InNbF5 (Imma)

The starting structure is a calculated one from the Alexandria database (agm005781651).

The geometry is from PBEsol (VASP, 520 eV cutoff) under symmetry constraints. Values from the machine-learned potential PET-MAD-S 1.6 follow a separate relaxation.

Computing times, on virtual CPUs of a shared Intel Xeon server
Method | k-points | One run
PBEsol (VASP) | 6×6×6 | not given
r2SCAN (VASP) | 6×6×6 | not given
SCAN+rVV10 (VASP) | 6×6×6 | not given
PET-MAD-S 1.6 | n/a | under 1 s on 1 CPU
PBEsol+DMFT (w2dynamics) | 6×6×6 | 16 min on 8 CPUs
One run is the wall time to compute the 14-atom cell from scratch, at fixed geometry with those k-points, plus any analysis of its bands, orbitals and charges, which differs between methods. DMFT's k-points and times are for primitive cells, which can have fewer atoms, and one run covers its bands and all the iterations of its loop.

The density of states is a broadened average over interpolated bands, and can be 20% or more from the value at the Fermi level itself.

Property | Method and value
Formation energy (eV/atom) | PBEsol gives −2.581, PET-MAD-S 1.6 gives −2.793
Volume per atom (Å³) | PBEsol gives 18.53, PET-MAD-S 1.6 gives 18.45
Density of states within 0.4 eV of E_F (states/eV per atom) | PBEsol gives 0.44

It has no band gap in PBEsol, and the states at the Fermi level are mainly Nb d. Dynamical mean-field theory (PBEsol+DMFT in w2dynamics; U = 3.1 eV and J = 0.48 eV on Nb d; a static U of 12 eV on F p) describes the paramagnet at 600 K. Such results depend on U and J, and a gap is typically 0.6 eV off. The paramagnet is an insulator, whose states are 83% Nb d just below the gap and 89% just above. It has a gap of about 0.3 eV and unscreened d moments of up to 0.9 μB.

At 0 K, PET-MAD-S 1.6 finds it unstable, with imaginary vibration at the zone centre (down to 38i cm⁻¹).

The crystal is orthorhombic (Imma). Its primitive cell in fractional coordinates:
a, b, c = 6.959, 6.959, 6.959 Å; α, β, γ = 110.33°, 109.67°, 108.41°
F 0.4633 0.2133 0.25
F 0.5367 0.7867 0.75
F 0.2565 0.5 0.2565
F 0.7435 0.5 0.7435
F 0.7435 0 0.2435
F 0.2565 0 0.7565
F 0.7359 0.6922 0.4564
F 0.2641 0.3078 0.5436
F 0.7359 0.2795 0.0436
F 0.2641 0.7205 0.9564
Nb 0.5 0.5 0.5
Nb 0.5 0 0
In 0.986 0.736 0.25
In 0.014 0.264 0.75